Relaxed structures: In2PSb

In In2PSb, one In atom in 14 (next to 1 P and 3 Sb) was replaced by Cd or Pb. All runs used one cell of 28 atoms, in which the atoms and the lattice relaxed.

Pb substituting for In (next to 1 P and 3 Sb) in In2PSb (R3m), 1 in 14, relaxed in PBEsol (VASP):
{"group": "R3", "cell": {"a": 11.628, "c": 21.726}, "sites": [["In", "3a", 0, 0, 0.7071], ["In", "9b", 0.0455, 0.8092, 0.8897], ["In", "9b", 0.0481, 0.8083, 0.3746], ["In", "9b", 0.143, 0.428, 0.7055], ["In", "9b", 0.1459, 0.4306, 0.2226], ["P", "3a", 0, 0, 0.3444], ["P", "9b", 0.0484, 0.8101, 0.007], ["P", "9b", 0.1439, 0.4289, 0.3398], ["Pb", "3a", 0, 0, 0.2209], ["Sb", "3a", 0, 0, 0.8378], ["Sb", "9b", 0.0486, 0.8096, 0.5048], ["Sb", "9b", 0.1356, 0.4195, 0.8361]]}
